Relaxed structures: Ca5MnP4

One point defect at a time was put into Ca5MnP4: Mn-on-Ca antisite (site 3 of 5); Ca vacancy (site 5 of 5). The perfect cell has 30 atoms. Its lattice was held, and the atoms relaxed.

Ca5MnP4 (Cm), spin-polarized, not the ground state, relaxed in PBEsol:
{"group": "Cm", "cell": {"a": 16.306, "b": 4.04, "c": 7.102, "beta": 91.72}, "sites": [["Ca", "2a", 0.066, 0, 0.4841], ["Ca", "2a", 0.2063, 0, 0.9458], ["Ca", "2a", 0.3399, 0.5, 0.2523], ["Ca", "2a", 0.3884, 0, 0.6391], ["Ca", "2a", 0.4999, 0.5, 0.9988], ["Mn", "2a", 0.2183, 0.5, 0.6017], ["P", "2a", 0.0904, 0.5, 0.7832], ["P", "2a", 0.2338, 0, 0.4041], ["P", "2a", 0.3241, 0.5, 0.8527], ["P", "2a", 0.4682, 0, 0.2848]]}

Ca5MnP4 (Cm), spin-polarized, not the ground state, relaxed in r2SCAN+rVV10:
{"group": "Cm", "cell": {"a": 16.452, "b": 4.082, "c": 7.158, "beta": 92.08}, "sites": [["Ca", "2a", 0.0012, 0, 0.0031], ["Ca", "2a", 0.065, 0, 0.4877], ["Ca", "2a", 0.2072, 0, 0.9484], ["Ca", "2a", 0.3408, 0.5, 0.2506], ["Ca", "2a", 0.3886, 0, 0.6404], ["Mn", "2a", 0.2171, 0.5, 0.5955], ["P", "2a", 0.0894, 0.5, 0.788], ["P", "2a", 0.232, 0, 0.3923], ["P", "2a", 0.3256, 0.5, 0.8523], ["P", "2a", 0.4681, 0, 0.2883]]}

A neutral Mn-on-Ca antisite (site 3 of 5) in Ca5MnP4 (Cm), 30-atom cell, spin-polarized, not the ground state, relaxed in r2SCAN:
30
Lattice="0.2312 4.092 -7.181 -8.2672 -2.046 0.0128 -0.2312 8.1841 7.181" pbc="T T T"
Ca -8.029 2.07 -7.122
Ca -2.551 4.194 -5.426
P -0.373 6.13 -5.058
P -4.299 2.056 -4.374
P -4.304 6.154 -4.226
Ca -7.078 2.044 -3.661
Ca -7.085 6.139 -3.591
Mn -4.6 4.095 -2.914
Ca -1.789 2.083 -2.618
Ca -1.813 6.078 -2.526
P -6.628 0.061 -1.483
P -6.673 4.028 -1.472
P -6.748 8.206 -1.474
P -2.896 0.07 -1.085
P -2.944 3.997 -1.029
P -2.838 8.188 -1.031
Mn -4.745 2.036 -0.856
Ca -4.829 6.108 -0.356
Ca -4.821 10.255 -0.346
Ca -8.249 6.132 0.055
Ca -8.023 2.031 0.154
Ca -2.728 4.011 1.775
Ca -2.684 8.179 1.805
P -0.603 6.128 2.091
P -0.614 10.248 2.073
P -4.526 6.119 2.82
Ca -7.309 6.14 3.523
Mn -4.808 8.165 4.221
Mn -4.817 4.11 4.33
Ca -2.029 6.148 4.596

A neutral Mn-on-Ca antisite (site 3 of 5) in Ca5MnP4 (Cm), 30-atom cell, spin-polarized, not the ground state, relaxed in PBEsol:
30
Lattice="0.2148 4.0395 -7.0992 -8.1531 -2.0198 -0.0026 -0.2148 8.0791 7.0992" pbc="T T T"
Ca -2.625 4.194 -5.385
P -0.396 6.05 -4.982
P -4.233 2.043 -4.164
P -4.266 6.066 -3.988
Ca -6.985 2.017 -3.684
Ca -7.027 6.043 -3.477
Mn -4.53 4.035 -2.848
Ca -1.707 2.116 -2.6
Ca -1.813 5.891 -2.408
P -6.435 0.11 -1.546
P -6.458 3.876 -1.499
P -6.66 8.124 -1.482
Mn -4.689 1.975 -1.391
P -2.987 0.185 -1.116
P -3.126 3.806 -1.006
P -2.805 8.08 -1.021
Ca -4.788 6.031 -0.384
Ca -4.768 10.149 -0.392
Ca -0.041 0.071 0.024
Ca -0.01 8.064 0.037
Ca -7.599 1.981 0.276
Ca -2.692 3.941 1.759
Ca -2.665 8.094 1.803
P -0.579 6.035 2.048
P -0.619 10.132 1.987
P -4.431 6.043 2.87
Ca -7.189 6.071 3.443
Mn -4.714 8.042 4.156
Mn -4.731 4.079 4.327
Ca -2.001 6.119 4.564

A neutral Mn-on-Ca antisite (site 3 of 5) in Ca5MnP4 (Cm), 30-atom cell, spin-polarized, not the ground state, relaxed in r2SCAN+rVV10:
30
Lattice="0.2394 4.082 -7.1544 -8.2262 -2.041 0.0235 -0.2394 8.1641 7.1544" pbc="T T T"
Ca -7.976 2.067 -7.084
Ca -2.53 4.178 -5.402
P -0.363 6.114 -5.041
P -4.275 2.051 -4.361
P -4.29 6.136 -4.233
Ca -7.041 2.039 -3.637
Ca -7.053 6.121 -3.566
Mn -4.573 4.084 -2.902
Ca -1.76 2.08 -2.598
Ca -1.792 6.063 -2.515
P -6.603 0.059 -1.47
P -6.639 4.017 -1.455
P -6.719 8.184 -1.462
P -2.878 0.072 -1.076
P -2.923 3.991 -1.021
P -2.823 8.165 -1.028
Mn -4.716 2.037 -0.816
Ca -4.806 6.096 -0.337
Ca -4.798 10.228 -0.339
Ca -8.206 6.114 0.067
Ca -7.981 2.025 0.168
Ca -2.716 4.004 1.773
Ca -2.675 8.16 1.804
P -0.603 6.113 2.081
P -0.613 10.223 2.061
P -4.511 6.106 2.81
Ca -7.281 6.127 3.52
Mn -4.793 8.15 4.212
Mn -4.803 4.095 4.311
Ca -2.012 6.134 4.588

A neutral Ca vacancy (site 5 of 5) in Ca5MnP4 (Cm), 30-atom cell, spin-polarized, not the ground state, relaxed in r2SCAN:
29
Lattice="0.2312 4.092 -7.181 -8.2672 -2.046 0.0128 -0.2312 8.1841 7.181" pbc="T T T"
Ca -0.199 4.124 -6.957
P -0.281 6.252 -5.093
P -4.333 1.974 -4.311
P -4.309 6.23 -4.241
Ca -7.09 2.044 -3.686
Ca -7.078 6.17 -3.638
Mn -4.554 4.074 -2.961
Ca -1.834 2.147 -2.791
Ca -1.825 6.074 -2.719
P -6.658 0.017 -1.515
P -6.646 4.066 -1.522
P -6.692 8.194 -1.482
P -2.859 0.021 -1.268
P -2.836 4.08 -1.069
P -2.841 8.174 -1.064
Ca -4.799 6.12 -0.412
Ca -4.695 1.975 -0.288
Ca -4.815 10.317 -0.234
Ca -8.196 2.053 0.012
Ca -8.213 6.086 0.031
Ca -2.654 4.091 1.787
Ca -2.658 8.175 1.81
P -0.512 10.121 2.048
P -0.606 6.13 2.07
P -4.539 6.123 2.858
Ca -7.345 6.117 3.579
Mn -4.817 4.143 4.348
Mn -4.839 8.161 4.269
Ca -1.97 6.107 4.584

A neutral Ca vacancy (site 5 of 5) in Ca5MnP4 (Cm), 30-atom cell, spin-polarized, not the ground state, relaxed in PBEsol:
29
Lattice="0.2148 4.0395 -7.0992 -8.1531 -2.0198 -0.0026 -0.2148 8.0791 7.0992" pbc="T T T"
Ca -0.228 4.061 -6.909
P -0.281 6.169 -5.071
P -4.259 1.955 -4.138
P -4.237 6.139 -4.112
Ca -6.989 2.026 -3.7
Ca -6.97 6.091 -3.643
Mn -4.483 4.032 -2.882
Ca -1.767 2.143 -2.765
Ca -1.778 5.999 -2.686
P -6.554 0.021 -1.57
P -6.546 4.011 -1.553
P -6.593 8.093 -1.506
P -2.849 0.024 -1.3
P -2.833 4.034 -1.061
P -2.843 8.071 -1.043
Ca -4.76 6.05 -0.423
Ca -4.661 1.959 -0.335
Ca -4.778 10.174 -0.264
Ca -8.104 2.026 -0.026
Ca -8.124 6.007 -0.013
Ca -2.638 4.028 1.779
Ca -2.627 8.076 1.816
P -0.599 6.046 2.012
P -0.489 9.987 1.99
P -4.442 6.048 2.942
Ca -7.227 6.028 3.49
Mn -4.761 8.052 4.237
Mn -4.729 4.082 4.332
Ca -1.908 6.011 4.526

A neutral Ca vacancy (site 5 of 5) in Ca5MnP4 (Cm), 30-atom cell, spin-polarized, not the ground state, relaxed in r2SCAN+rVV10:
29
Lattice="0.2394 4.082 -7.1544 -8.2262 -2.041 0.0235 -0.2394 8.1641 7.1544" pbc="T T T"
Ca -0.152 4.118 -6.953
P -0.277 6.233 -5.079
P -4.305 1.972 -4.299
P -4.283 6.211 -4.232
Ca -7.055 2.04 -3.665
Ca -7.041 6.153 -3.613
Mn -4.528 4.063 -2.946
Ca -1.808 2.143 -2.769
Ca -1.803 6.057 -2.702
P -6.637 0.013 -1.498
P -6.62 4.055 -1.51
P -6.667 8.178 -1.464
P -2.838 0.021 -1.256
P -2.824 4.07 -1.059
P -2.824 8.151 -1.057
Ca -4.78 6.106 -0.392
Ca -4.673 1.965 -0.265
Ca -4.781 10.295 -0.219
Ca -8.156 2.051 0.025
Ca -8.174 6.068 0.041
Ca -2.647 4.084 1.788
Ca -2.651 8.152 1.812
P -0.519 10.103 2.032
P -0.603 6.115 2.062
P -4.528 6.109 2.842
Ca -7.317 6.103 3.575
Mn -4.802 4.131 4.334
Mn -4.824 8.143 4.258
Ca -1.954 6.091 4.576
